Relaxed structures: In4Se3S

One point defect at a time was put into In4Se3S: In vacancy (site 2 of 4); Se-on-In antisite (site 3 of 4); Se interstitial. The perfect cell has 32 atoms. Its lattice was held, and the atoms relaxed.

A neutral In vacancy (site 2 of 4) in In4Se3S (P3m1), 32-atom cell, spin-polarized, relaxed in PBE+D3(BJ) (Quantum ESPRESSO):
{"group": "P3m1", "cell": {"a": 7.992, "c": 16.432}, "sites": [["In", "1a", 0, 0, 0.9989], ["In", "1b", "1/3", "2/3", 0.4073], ["In", "1b", "1/3", "2/3", 0.5783], ["In", "3d", 0.0077, 0.5038, 0.0846], ["In", "3d", 0.0077, 0.5038, 0.914], ["In", "3d", 0.3357, 0.1678, 0.4068], ["In", "3d", 0.336, 0.168, 0.5782], ["S", "1c", "2/3", "1/3", 0.3356], ["S", "3d", 0.1663, 0.3325, 0.3394], ["Se", "1b", "1/3", "2/3", 0.1692], ["Se", "1b", "1/3", "2/3", 0.8291], ["Se", "1c", "2/3", "1/3", 0.6608], ["Se", "3d", 0.1661, 0.3321, 0.6574], ["Se", "3d", 0.2877, 0.1438, 0.1308], ["Se", "3d", 0.2883, 0.1441, 0.8669]]}

A neutral Se-on-In antisite (site 3 of 4) in In4Se3S (P3m1), 32-atom cell, spin-polarized, relaxed in PBE+D3(BJ) (Quantum ESPRESSO):
32
Lattice="3.9959 -6.921 0 -7.9917 0 0 0 0 -16.4317" pbc="T T T"
In 0.001 -6.892 -15.083
In -5.987 -3.431 -15.069
In -2 -3.443 -15.078
In -3.982 -6.892 -15.019
Se 1.979 -5.736 -13.752
Se -3.989 -2.269 -13.776
Se -0.003 -2.297 -13.765
Se -1.969 -5.734 -13.742
Se -2.18 -0.851 -11.037
Se -3.981 -4.513 -10.877
Se -6.267 -1.197 -10.922
Se -0.028 -4.238 -10.424
In -4.136 -2.095 -9.79
In -2.052 -5.893 -9.689
In 2.074 -5.695 -9.527
Se -0.874 -2.696 -8.799
In -3.904 -2.351 -6.987
In -1.939 -5.8 -6.888
In 2.143 -5.821 -6.753
In 0.136 -2.502 -6.37
S -3.879 -4.589 -5.704
S -5.865 -1.201 -5.679
S -1.95 -1.22 -5.688
S 0.087 -4.871 -5.543
Se -1.99 -5.765 -2.734
Se 2.038 -5.76 -2.719
Se -3.975 -2.292 -2.748
Se 0.022 -2.285 -2.706
In -3.969 -6.896 -1.387
In 0.019 -6.907 -1.443
In -1.992 -3.456 -1.436
In -5.958 -3.448 -1.43

A neutral Se interstitial in In4Se3S (P3m1), 32-atom cell, relaxed in PBE+D3(BJ) (Quantum ESPRESSO):
33
Lattice="3.9959 -6.921 0 -7.9917 0 0 0 0 -16.4317" pbc="T T T"
In -1.015 -4.131 -15.306
In -3.098 -0.543 -15.316
In -5.085 -4.087 -15.092
In -7.039 -0.598 -14.984
Se -3.003 -2.884 -14.012
Se 2.78 -6.42 -13.866
Se 0.831 -3.022 -13.858
Se -1.997 -5.526 -13.344
Se -4.774 -0.688 -13.336
Se -4.852 -3.997 -10.793
Se -0.841 -3.966 -10.686
Se -6.893 -0.561 -10.672
Se -2.818 -0.547 -10.689
In -4.845 -1.71 -9.45
In -2.868 -5.135 -9.45
In 1.168 -5.141 -9.433
In -0.87 -1.7 -9.331
In -2.915 -5.168 -6.663
In 1.099 -5.174 -6.652
In -4.901 -1.728 -6.664
In -0.913 -1.72 -6.58
S -4.907 -4.024 -5.526
S -0.908 -4.046 -5.526
S -6.888 -0.554 -5.549
S -2.926 -0.554 -5.524
Se -1.065 -6.392 -2.876
Se -3.047 -2.928 -2.804
Se 3.054 -6.366 -2.745
Se 1.015 -2.838 -2.745
In -1.005 -4.089 -1.623
In -3.035 -0.575 -1.631
In -5.025 -4.063 -1.43
In -6.955 -0.565 -1.356
